Relaxed structures: Pb2SeTe

A uniaxial stress strained Pb2SeTe along [001]. Positive strain is tensile. The atoms and the rest of the lattice relaxed, so that the only stress is the imposed one.

Pb2SeTe (P4mm), relaxed in LDA (GPAW):
{"group": "P4mm", "cell": {"a": 4.389, "c": 6.252}, "sites": [["Pb", "1a", 0, 0, 0.7258], ["Pb", "1b", 0.5, 0.5, 0.253], ["Se", "1a", 0, 0, 0.2587], ["Te", "1b", 0.5, 0.5, 0.7625]]}

Pb2SeTe (P4mm), -1% uniaxial strain along [001], relaxed in r2SCAN (VASP):
{"group": "P4mm", "cell": {"a": 4.506, "c": 6.391}, "sites": [["Pb", "1a", 0, 0, 0.722], ["Pb", "1b", 0.5, 0.5, 0.2522], ["Se", "1a", 0, 0, 0.2638], ["Te", "1b", 0.5, 0.5, 0.762]]}

Pb2SeTe (P4mm), -1% uniaxial strain along [001], relaxed in PBEsol (VASP):
{"group": "P4mm", "cell": {"a": 4.446, "c": 6.275}, "sites": [["Pb", "1a", 0, 0, 0.7288], ["Pb", "1b", 0.5, 0.5, 0.2538], ["Se", "1a", 0, 0, 0.2572], ["Te", "1b", 0.5, 0.5, 0.7601]]}

Pb2SeTe (P4mm), -1% uniaxial strain along [001], relaxed in LDA (CP2K):
{"group": "P4mm", "cell": {"a": 4.378, "c": 6.197}, "sites": [["Pb", "1a", 0, 0, 0.7234], ["Pb", "1b", 0.5, 0.5, 0.253], ["Se", "1a", 0, 0, 0.2599], ["Te", "1b", 0.5, 0.5, 0.7637]]}

Pb2SeTe (P4mm), -0.5% uniaxial strain along [001], relaxed in r2SCAN (VASP):
{"group": "P4mm", "cell": {"a": 4.504, "c": 6.423}, "sites": [["Pb", "1a", 0, 0, 0.7199], ["Pb", "1b", 0.5, 0.5, 0.2518], ["Se", "1a", 0, 0, 0.265], ["Te", "1b", 0.5, 0.5, 0.7633]]}

Pb2SeTe (P4mm), -0.5% uniaxial strain along [001], relaxed in PBEsol (VASP):
{"group": "P4mm", "cell": {"a": 4.444, "c": 6.307}, "sites": [["Pb", "1a", 0, 0, 0.726], ["Pb", "1b", 0.5, 0.5, 0.2539], ["Se", "1a", 0, 0, 0.2585], ["Te", "1b", 0.5, 0.5, 0.7616]]}

Pb2SeTe (P4mm), -0.5% uniaxial strain along [001], relaxed in LDA (CP2K):
{"group": "P4mm", "cell": {"a": 4.376, "c": 6.228}, "sites": [["Pb", "1a", 0, 0, 0.721], ["Pb", "1b", 0.5, 0.5, 0.2528], ["Se", "1a", 0, 0, 0.2611], ["Te", "1b", 0.5, 0.5, 0.7651]]}

Pb2SeTe (P4mm), +0.5% uniaxial strain along [001], relaxed in r2SCAN (VASP):
{"group": "P4mm", "cell": {"a": 4.5, "c": 6.488}, "sites": [["Pb", "1a", 0, 0, 0.716], ["Pb", "1b", 0.5, 0.5, 0.2507], ["Se", "1a", 0, 0, 0.2671], ["Te", "1b", 0.5, 0.5, 0.7662]]}

Pb2SeTe (P4mm), +0.5% uniaxial strain along [001], relaxed in PBEsol (VASP):
{"group": "P4mm", "cell": {"a": 4.44, "c": 6.371}, "sites": [["Pb", "1a", 0, 0, 0.7206], ["Pb", "1b", 0.5, 0.5, 0.2538], ["Se", "1a", 0, 0, 0.261], ["Te", "1b", 0.5, 0.5, 0.7646]]}

Pb2SeTe (P4mm), +0.5% uniaxial strain along [001], relaxed in LDA (CP2K):
{"group": "P4mm", "cell": {"a": 4.373, "c": 6.291}, "sites": [["Pb", "1a", 0, 0, 0.7166], ["Pb", "1b", 0.5, 0.5, 0.2521], ["Se", "1a", 0, 0, 0.2633], ["Te", "1b", 0.5, 0.5, 0.768]]}

Pb2SeTe (P4mm), +1% uniaxial strain along [001], relaxed in r2SCAN (VASP):
{"group": "P4mm", "cell": {"a": 4.497, "c": 6.52}, "sites": [["Pb", "1a", 0, 0, 0.7142], ["Pb", "1b", 0.5, 0.5, 0.2499], ["Se", "1a", 0, 0, 0.2681], ["Te", "1b", 0.5, 0.5, 0.7679]]}

Pb2SeTe (P4mm), +1% uniaxial strain along [001], relaxed in PBEsol (VASP):
{"group": "P4mm", "cell": {"a": 4.438, "c": 6.402}, "sites": [["Pb", "1a", 0, 0, 0.7183], ["Pb", "1b", 0.5, 0.5, 0.2536], ["Se", "1a", 0, 0, 0.262], ["Te", "1b", 0.5, 0.5, 0.7661]]}

Pb2SeTe (P4mm), +1% uniaxial strain along [001], relaxed in LDA (GPAW):
{"group": "P4mm", "cell": {"a": 4.384, "c": 6.316}, "sites": [["Pb", "1a", 0, 0, 0.7201], ["Pb", "1b", 0.5, 0.5, 0.2527], ["Se", "1a", 0, 0, 0.2612], ["Te", "1b", 0.5, 0.5, 0.766]]}

Pb2SeTe (P4mm), +1% uniaxial strain along [001], other dimensions held, relaxed in r2SCAN (VASP):
{"group": "P4mm", "cell": {"a": 4.502, "c": 6.52}, "sites": [["Pb", "1a", 0, 0, 0.7143], ["Pb", "1b", 0.5, 0.5, 0.2498], ["Se", "1a", 0, 0, 0.2682], ["Te", "1b", 0.5, 0.5, 0.7676]]}

Pb2SeTe (P4mm), +1% uniaxial strain along [001], other dimensions held, relaxed in PBEsol (VASP):
{"group": "P4mm", "cell": {"a": 4.442, "c": 6.402}, "sites": [["Pb", "1a", 0, 0, 0.7185], ["Pb", "1b", 0.5, 0.5, 0.2535], ["Se", "1a", 0, 0, 0.2622], ["Te", "1b", 0.5, 0.5, 0.7658]]}

Pb2SeTe (P4mm), +1% uniaxial strain along [001], other dimensions held, relaxed in LDA (CP2K):
{"group": "P4mm", "cell": {"a": 4.375, "c": 6.322}, "sites": [["Pb", "1a", 0, 0, 0.7148], ["Pb", "1b", 0.5, 0.5, 0.2515], ["Se", "1a", 0, 0, 0.2644], ["Te", "1b", 0.5, 0.5, 0.7692]]}
